Relaxed structures: SnCdSe2

A uniaxial stress strained SnCdSe2 along [001]. Positive strain is tensile. The atoms and the rest of the lattice relaxed, so that the only stress is the imposed one.

SnCdSe2 (P4/mmm), relaxed in PBE (ABINIT):
{"group": "P4/mmm", "cell": {"a": 4.171, "c": 5.886}, "sites": [["Cd", "1a", 0, 0, 0], ["Se", "1b", 0, 0, 0.5], ["Se", "1c", 0.5, 0.5, 0], ["Sn", "1d", 0.5, 0.5, 0.5]]}

SnCdSe2 (P4/mmm), relaxed in MS2 (VASP):
{"group": "P4/mmm", "cell": {"a": 4.108, "c": 5.797}, "sites": [["Cd", "1a", 0, 0, 0], ["Se", "1b", 0, 0, 0.5], ["Se", "1c", 0.5, 0.5, 0], ["Sn", "1d", 0.5, 0.5, 0.5]]}

SnCdSe2 (P4/mmm), -2.4% uniaxial strain along [001], relaxed in r2SCAN (VASP):
{"group": "P4/mmm", "cell": {"a": 4.155, "c": 5.699}, "sites": [["Cd", "1a", 0, 0, 0], ["Se", "1b", 0, 0, 0.5], ["Se", "1c", 0.5, 0.5, 0], ["Sn", "1d", 0.5, 0.5, 0.5]]}

SnCdSe2 (P4/mmm), -2.4% uniaxial strain along [001], relaxed in PBE (ABINIT):
{"group": "P4/mmm", "cell": {"a": 4.19, "c": 5.744}, "sites": [["Cd", "1a", 0, 0, 0], ["Se", "1b", 0, 0, 0.5], ["Se", "1c", 0.5, 0.5, 0], ["Sn", "1d", 0.5, 0.5, 0.5]]}

SnCdSe2 (P4/mmm), -2.4% uniaxial strain along [001], relaxed in MS2 (VASP):
{"group": "P4/mmm", "cell": {"a": 4.124, "c": 5.659}, "sites": [["Cd", "1a", 0, 0, 0], ["Se", "1b", 0, 0, 0.5], ["Se", "1c", 0.5, 0.5, 0], ["Sn", "1d", 0.5, 0.5, 0.5]]}

SnCdSe2 (P4/mmm), -1.2% uniaxial strain along [001], relaxed in r2SCAN (VASP):
{"group": "P4/mmm", "cell": {"a": 4.146, "c": 5.769}, "sites": [["Cd", "1a", 0, 0, 0], ["Se", "1b", 0, 0, 0.5], ["Se", "1c", 0.5, 0.5, 0], ["Sn", "1d", 0.5, 0.5, 0.5]]}

SnCdSe2 (P4/mmm), -1.2% uniaxial strain along [001], relaxed in PBE (ABINIT):
{"group": "P4/mmm", "cell": {"a": 4.18, "c": 5.815}, "sites": [["Cd", "1a", 0, 0, 0], ["Se", "1b", 0, 0, 0.5], ["Se", "1c", 0.5, 0.5, 0], ["Sn", "1d", 0.5, 0.5, 0.5]]}

SnCdSe2 (P4/mmm), -1.2% uniaxial strain along [001], relaxed in MS2 (VASP):
{"group": "P4/mmm", "cell": {"a": 4.116, "c": 5.729}, "sites": [["Cd", "1a", 0, 0, 0], ["Se", "1b", 0, 0, 0.5], ["Se", "1c", 0.5, 0.5, 0], ["Sn", "1d", 0.5, 0.5, 0.5]]}

SnCdSe2 (P4/mmm), +1.2% uniaxial strain along [001], relaxed in r2SCAN (VASP):
{"group": "P4/mmm", "cell": {"a": 4.129, "c": 5.91}, "sites": [["Cd", "1a", 0, 0, 0], ["Se", "1b", 0, 0, 0.5], ["Se", "1c", 0.5, 0.5, 0], ["Sn", "1d", 0.5, 0.5, 0.5]]}

SnCdSe2 (P4/mmm), +1.2% uniaxial strain along [001], relaxed in PBE (ABINIT):
{"group": "P4/mmm", "cell": {"a": 4.162, "c": 5.956}, "sites": [["Cd", "1a", 0, 0, 0], ["Se", "1b", 0, 0, 0.5], ["Se", "1c", 0.5, 0.5, 0], ["Sn", "1d", 0.5, 0.5, 0.5]]}

SnCdSe2 (P4/mmm), +1.2% uniaxial strain along [001], relaxed in MS2 (VASP):
{"group": "P4/mmm", "cell": {"a": 4.1, "c": 5.868}, "sites": [["Cd", "1a", 0, 0, 0], ["Se", "1b", 0, 0, 0.5], ["Se", "1c", 0.5, 0.5, 0], ["Sn", "1d", 0.5, 0.5, 0.5]]}

SnCdSe2 (P4/mmm), +2.4% uniaxial strain along [001], relaxed in r2SCAN (VASP):
{"group": "P4/mmm", "cell": {"a": 4.12, "c": 5.98}, "sites": [["Cd", "1a", 0, 0, 0], ["Se", "1b", 0, 0, 0.5], ["Se", "1c", 0.5, 0.5, 0], ["Sn", "1d", 0.5, 0.5, 0.5]]}

SnCdSe2 (P4/mmm), +2.4% uniaxial strain along [001], relaxed in PBE (ABINIT):
{"group": "P4/mmm", "cell": {"a": 4.153, "c": 6.027}, "sites": [["Cd", "1a", 0, 0, 0], ["Se", "1b", 0, 0, 0.5], ["Se", "1c", 0.5, 0.5, 0], ["Sn", "1d", 0.5, 0.5, 0.5]]}

SnCdSe2 (P4/mmm), +2.4% uniaxial strain along [001], relaxed in MS2 (VASP):
{"group": "P4/mmm", "cell": {"a": 4.092, "c": 5.938}, "sites": [["Cd", "1a", 0, 0, 0], ["Se", "1b", 0, 0, 0.5], ["Se", "1c", 0.5, 0.5, 0], ["Sn", "1d", 0.5, 0.5, 0.5]]}

SnCdSe2 (P4/mmm), +2.4% uniaxial strain along [001], other dimensions held, relaxed in r2SCAN (VASP):
{"group": "P4/mmm", "cell": {"a": 4.137, "c": 5.98}, "sites": [["Cd", "1a", 0, 0, 0], ["Se", "1b", 0, 0, 0.5], ["Se", "1c", 0.5, 0.5, 0], ["Sn", "1d", 0.5, 0.5, 0.5]]}

SnCdSe2 (P4/mmm), +2.4% uniaxial strain along [001], other dimensions held, relaxed in PBE (ABINIT):
{"group": "P4/mmm", "cell": {"a": 4.171, "c": 6.027}, "sites": [["Cd", "1a", 0, 0, 0], ["Se", "1b", 0, 0, 0.5], ["Se", "1c", 0.5, 0.5, 0], ["Sn", "1d", 0.5, 0.5, 0.5]]}

SnCdSe2 (P4/mmm), +2.4% uniaxial strain along [001], other dimensions held, relaxed in MS2 (VASP):
{"group": "P4/mmm", "cell": {"a": 4.108, "c": 5.938}, "sites": [["Cd", "1a", 0, 0, 0], ["Se", "1b", 0, 0, 0.5], ["Se", "1c", 0.5, 0.5, 0], ["Sn", "1d", 0.5, 0.5, 0.5]]}
